Relaxed structures: Sc3CoIn

A uniaxial stress strained Sc3CoIn along [1-100]. Positive strain is tensile. Indices refer to the conventional cell of the ordered crystal (P63/mmc). The atoms and the rest of the lattice relaxed, so that the only stress is the imposed one.

Sc3CoIn (P63/mmc), relaxed in PBEsol (Quantum ESPRESSO):
{"group": "P6_3/mmc", "cell": {"a": 6.812, "c": 5.045}, "sites": [["Co", "2a", 0, 0, 0], ["In", "2d", "1/3", "2/3", 0.75], ["Sc", "6h", 0.178, 0.356, 0.25]]}

Sc3CoIn (P63/mmc), -0.8% uniaxial strain along [1-100], relaxed in r2SCAN (VASP):
{"group": "Cmcm", "cell": {"a": 6.919, "b": 11.853, "c": 5.103}, "sites": [["Co", "4a", 0, 0, 0], ["In", "4c", 0, 0.3337, 0.25], ["Sc", "4c", 0, 0.1773, 0.75], ["Sc", "8g", 0.2337, 0.4111, 0.75]]}

Sc3CoIn (P63/mmc), -0.8% uniaxial strain along [1-100], relaxed in PBEsol (Quantum ESPRESSO):
{"group": "Cmcm", "cell": {"a": 6.832, "b": 11.704, "c": 5.054}, "sites": [["Co", "4a", 0, 0, 0], ["In", "4c", 0, 0.3337, 0.25], ["Sc", "4c", 0, 0.1779, 0.75], ["Sc", "8g", 0.2329, 0.4109, 0.75]]}

Sc3CoIn (P63/mmc), -1.6% uniaxial strain along [1-100], relaxed in r2SCAN (VASP):
{"group": "Cmcm", "cell": {"a": 6.94, "b": 11.757, "c": 5.112}, "sites": [["Co", "4a", 0, 0, 0], ["In", "4c", 0, 0.334, 0.25], ["Sc", "4c", 0, 0.1771, 0.75], ["Sc", "8g", 0.2336, 0.411, 0.75]]}

Sc3CoIn (P63/mmc), -1.6% uniaxial strain along [1-100], relaxed in PBEsol (Quantum ESPRESSO):
{"group": "Cmcm", "cell": {"a": 6.852, "b": 11.61, "c": 5.063}, "sites": [["Co", "4a", 0, 0, 0], ["In", "4c", 0, 0.3341, 0.25], ["Sc", "4c", 0, 0.1779, 0.75], ["Sc", "8g", 0.2329, 0.4107, 0.75]]}

Sc3CoIn (P63/mmc), -2.4% uniaxial strain along [1-100], relaxed in r2SCAN (VASP):
{"group": "Cmcm", "cell": {"a": 6.961, "b": 11.662, "c": 5.123}, "sites": [["Co", "4a", 0, 0, 0], ["In", "4c", 0, 0.3343, 0.25], ["Sc", "4c", 0, 0.1769, 0.75], ["Sc", "8g", 0.2336, 0.4109, 0.75]]}

Sc3CoIn (P63/mmc), -2.4% uniaxial strain along [1-100], relaxed in PBEsol (Quantum ESPRESSO):
{"group": "Cmcm", "cell": {"a": 6.872, "b": 11.516, "c": 5.072}, "sites": [["Co", "4a", 0, 0, 0], ["In", "4c", 0, 0.3344, 0.25], ["Sc", "4c", 0, 0.1778, 0.75], ["Sc", "8g", 0.2328, 0.4106, 0.75]]}

Sc3CoIn (P63/mmc), -2.4% uniaxial strain along [1-100], other dimensions held, relaxed in r2SCAN (VASP):
{"group": "Cmcm", "cell": {"a": 6.899, "b": 11.662, "c": 5.095}, "sites": [["Co", "4a", 0, 0, 0], ["In", "4c", 0, 0.3341, 0.25], ["Sc", "4c", 0, 0.1776, 0.75], ["Sc", "8g", 0.2328, 0.4107, 0.75]]}

Sc3CoIn (P63/mmc), -2.4% uniaxial strain along [1-100], other dimensions held, relaxed in PBEsol (Quantum ESPRESSO):
{"group": "Cmcm", "cell": {"a": 6.812, "b": 11.516, "c": 5.045}, "sites": [["Co", "4a", 0, 0, 0], ["In", "4c", 0, 0.3341, 0.25], ["Sc", "4c", 0, 0.1784, 0.75], ["Sc", "8g", 0.2321, 0.4105, 0.75]]}
